Relaxed structures: ScHf2Zn9

In ScHf2Zn9, one Zn atom in 27 (site 2 of 3) was replaced by Ga or Cd. All runs used one cell of 36 atoms, in which the atoms and the lattice relaxed.

ScHf2Zn9 (C2/m), relaxed in PBEsol:
{"group": "C2/m", "cell": {"a": 8.907, "b": 5.14, "c": 8.674, "beta": 110.08}, "sites": [["Hf", "4i", 0.1427, 0, 0.4286], ["Sc", "2a", 0, 0, 0], ["Zn", "2d", 0, 0.5, 0.5], ["Zn", "4i", 0.0887, 0.5, 0.2548], ["Zn", "4i", 0.1648, 0.5, 0.9947], ["Zn", "8j", 0.1672, 0.2443, 0.7452]]}

Ga substituting for Zn (site 2 of 3) in ScHf2Zn9 (C2/m), 1 in 27, relaxed in r2SCAN:
36
Lattice="-2.5941 1.4977 8.1855 7.7735 -4.488 -0.0037 7.7719 4.4852 -0.0018" pbc="T T T"
Zn 7.773 -1.498 0.039
Sc 0.011 -0.006 0.001
Zn 5.182 2.991 0.041
Ga 2.592 -1.496 0.053
Zn 3.928 -2.268 2.095
Zn 6.451 -2.263 2.083
Zn 9.096 -2.259 2.081
Zn 2.588 0.046 2.099
Zn 7.769 0.034 2.079
Zn 12.957 0.03 2.081
Zn 3.853 2.229 2.08
Zn 6.502 2.225 2.083
Zn 9.025 2.221 2.097
Hf -0.003 0.002 3.506
Hf 5.181 0.001 3.506
Hf 10.362 -0.002 3.504
Zn 2.596 -1.499 4.09
Zn 7.772 -1.489 4.084
Zn 5.174 2.987 4.086
Hf 5.178 -2.99 4.677
Hf 2.593 1.498 4.679
Hf 7.771 1.491 4.678
Zn 1.269 -0.733 6.09
Zn 3.911 -0.721 6.097
Zn 6.44 -0.739 6.095
Zn 9.103 -0.74 6.093
Zn -0.001 1.469 6.092
Zn 5.191 1.46 6.095
Zn 10.351 1.459 6.095
Zn 3.858 3.766 6.097
Zn 6.499 3.752 6.09
Zn 2.621 -1.513 8.14
Zn 7.769 -1.457 8.136
Zn 5.145 2.974 8.138
Sc 2.578 1.492 8.181
Sc 7.768 1.507 8.18

Ga substituting for Zn (site 2 of 3) in ScHf2Zn9 (C2/m), 1 in 27, relaxed in PBEsol:
36
Lattice="-2.5771 1.4879 8.1497 7.7224 -4.4586 -0.0037 7.7211 4.4562 -0.0019" pbc="T T T"
Zn 7.722 -1.488 0.039
Sc 0.009 -0.005 0
Zn 5.149 2.972 0.041
Ga 2.575 -1.486 0.052
Zn 3.902 -2.253 2.088
Zn 6.409 -2.248 2.076
Zn 9.037 -2.243 2.074
Zn 2.571 0.046 2.092
Zn 7.716 0.033 2.071
Zn 12.873 0.03 2.074
Zn 3.828 2.216 2.072
Zn 6.459 2.21 2.075
Zn 8.967 2.207 2.09
Hf -0.002 0.001 3.493
Hf 5.147 0.001 3.493
Hf 10.294 -0.001 3.491
Zn 2.579 -1.489 4.072
Zn 7.721 -1.479 4.066
Zn 5.14 2.968 4.068
Hf 5.145 -2.97 4.653
Hf 2.575 1.489 4.656
Hf 7.719 1.481 4.654
Zn 1.261 -0.728 6.062
Zn 3.885 -0.717 6.069
Zn 6.398 -0.733 6.067
Zn 9.042 -0.735 6.066
Zn 10.285 1.45 6.067
Zn -0.001 1.459 6.063
Zn 5.156 1.451 6.067
Zn 3.833 3.74 6.069
Zn 6.456 3.728 6.061
Zn 2.602 -1.502 8.104
Zn 7.718 -1.45 8.101
Sc 2.562 1.483 8.146
Sc 7.718 1.495 8.144
Zn 5.113 2.956 8.103

Ga substituting for Zn (site 2 of 3) in ScHf2Zn9 (C2/m), 1 in 27, relaxed in HSE06:
36
Lattice="-2.6283 1.5174 8.2623 7.8725 -4.5452 -0.0052 7.871 4.5426 -0.0026" pbc="T T T"
Zn 7.872 -1.517 0.041
Sc 0.021 -0.012 0.001
Zn 5.248 3.029 0.043
Ga 2.626 -1.516 0.057
Zn 3.979 -2.297 2.12
Zn 6.53 -2.293 2.114
Zn 9.213 -2.289 2.111
Zn 2.619 0.049 2.125
Zn 7.867 0.038 2.109
Zn 13.121 0.034 2.111
Zn 3.899 2.255 2.112
Zn 6.588 2.254 2.114
Zn 9.138 2.25 2.122
Hf -0.002 0.001 3.539
Hf 5.246 0.001 3.539
Hf 10.493 -0.001 3.537
Zn 2.628 -1.518 4.127
Zn 7.87 -1.508 4.121
Zn 5.24 3.027 4.124
Hf 5.242 -3.027 4.717
Hf 2.626 1.518 4.721
Hf 7.87 1.51 4.719
Zn 6.516 -0.751 6.139
Zn 9.223 -0.752 6.135
Zn 1.281 -0.74 6.14
Zn 3.96 -0.724 6.141
Zn -0.002 1.484 6.143
Zn 5.261 1.476 6.138
Zn 10.478 1.475 6.139
Zn 3.907 3.82 6.142
Zn 6.585 3.802 6.141
Zn 2.659 -1.535 8.213
Zn 7.867 -1.467 8.209
Zn 5.203 3.008 8.211
Sc 2.6 1.508 8.256
Sc 7.865 1.537 8.253

Cd substituting for Zn (site 2 of 3) in ScHf2Zn9 (C2/m), 1 in 27, relaxed in r2SCAN:
36
Lattice="-2.6031 1.5029 8.2345 7.7918 -4.4986 -0.0073 7.7897 4.495 -0.0036" pbc="T T T"
Zn 7.797 -1.5 0.033
Sc 10.392 -0.087 -0.008
Sc 5.269 0.037 -0.004
Zn 5.195 2.992 0.037
Cd 2.592 -1.496 0.056
Zn 6.468 -2.264 2.082
Zn 9.114 -2.26 2.083
Zn 7.783 0.03 2.077
Zn 12.985 0.026 2.078
Zn 3.864 2.238 2.081
Zn 6.512 2.23 2.086
Zn 3.961 -2.287 2.176
Zn 2.594 0.075 2.185
Zn 9.022 2.211 2.181
Hf -0.018 0.011 3.522
Hf 5.205 0.009 3.529
Hf 10.384 -0.017 3.525
Zn 2.617 -1.511 4.126
Zn 7.788 -1.474 4.096
Zn 5.169 2.986 4.1
Hf 5.189 -2.996 4.706
Hf 2.599 1.502 4.707
Hf 7.788 1.493 4.704
Zn 1.277 -0.737 6.066
Zn 3.926 -0.732 6.142
Zn 6.46 -0.729 6.131
Zn 9.116 -0.732 6.132
Zn -0.003 1.484 6.058
Zn 5.19 1.465 6.135
Zn 10.387 1.461 6.139
Zn 3.859 3.764 6.135
Zn 6.504 3.755 6.054
Sc 5.108 -2.949 8.224
Zn 2.554 -1.475 8.185
Zn -0.01 2.96 8.186
Zn 5.222 3.024 8.182

Cd substituting for Zn (site 2 of 3) in ScHf2Zn9 (C2/m), 1 in 27, relaxed in PBEsol:
36
Lattice="-2.5845 1.4921 8.2002 7.7382 -4.4676 -0.0064 7.736 4.4639 -0.0032" pbc="T T T"
Zn 7.743 -1.49 0.033
Sc 10.32 -0.085 -0.007
Sc 5.231 0.036 -0.004
Zn 5.159 2.971 0.037
Cd 2.573 -1.486 0.056
Zn 6.424 -2.249 2.075
Zn 9.052 -2.244 2.075
Zn 7.73 0.029 2.069
Zn 12.895 0.025 2.072
Zn 3.837 2.222 2.072
Zn 6.467 2.215 2.078
Zn 3.931 -2.27 2.168
Zn 2.577 0.072 2.178
Zn 8.962 2.196 2.175
Hf -0.02 0.012 3.509
Hf 5.172 0.01 3.52
Hf 10.313 -0.02 3.517
Zn 2.599 -1.501 4.111
Zn 7.735 -1.465 4.08
Zn 5.134 2.965 4.083
Hf 5.152 -2.974 4.682
Hf 2.583 1.492 4.683
Hf 7.735 1.481 4.68
Zn 1.268 -0.732 6.042
Zn -0.002 1.472 6.033
Zn 6.46 3.73 6.029
Zn 3.899 -0.727 6.117
Zn 6.416 -0.726 6.105
Zn 9.053 -0.728 6.106
Zn 5.155 1.455 6.109
Zn 10.315 1.451 6.114
Zn 3.834 3.738 6.109
Zn 5.188 3.003 8.148
Sc 5.076 -2.93 8.19
Zn 2.536 -1.464 8.152
Zn -0.009 2.937 8.151

Cd substituting for Zn (site 2 of 3) in ScHf2Zn9 (C2/m), 1 in 27, relaxed in HSE06:
36
Lattice="-2.6387 1.5234 8.3081 7.8919 -4.5564 -0.0101 7.8908 4.5544 -0.005" pbc="T T T"
Zn 7.899 -1.52 0.034
Sc 10.527 -0.088 -0.01
Sc 5.338 0.039 -0.005
Zn 5.264 3.03 0.039
Cd 2.625 -1.516 0.056
Zn 6.547 -2.294 2.109
Zn 9.234 -2.289 2.111
Zn 7.882 0.035 2.104
Zn 13.151 0.031 2.104
Zn 3.909 2.267 2.109
Zn 6.598 2.258 2.116
Zn 4.011 -2.316 2.201
Zn 2.627 0.076 2.21
Zn 9.138 2.242 2.205
Hf -0.019 0.011 3.557
Hf 5.271 0.01 3.559
Hf 10.517 -0.015 3.554
Zn 7.888 -1.49 4.131
Zn 5.233 3.025 4.136
Zn 2.651 -1.53 4.162
Hf 5.254 -3.033 4.744
Hf 2.631 1.52 4.745
Hf 7.89 1.516 4.74
Zn 1.288 -0.743 6.111
Zn -0.004 1.498 6.102
Zn 6.592 3.809 6.097
Zn 3.978 -0.74 6.186
Zn 6.539 -0.734 6.171
Zn 9.235 -0.738 6.173
Zn 5.256 1.482 6.178
Zn 10.521 1.479 6.181
Zn 3.904 3.815 6.176
Sc 5.17 -2.985 8.296
Zn 2.582 -1.491 8.255
Zn -0.014 2.997 8.256
Zn 5.289 3.068 8.251
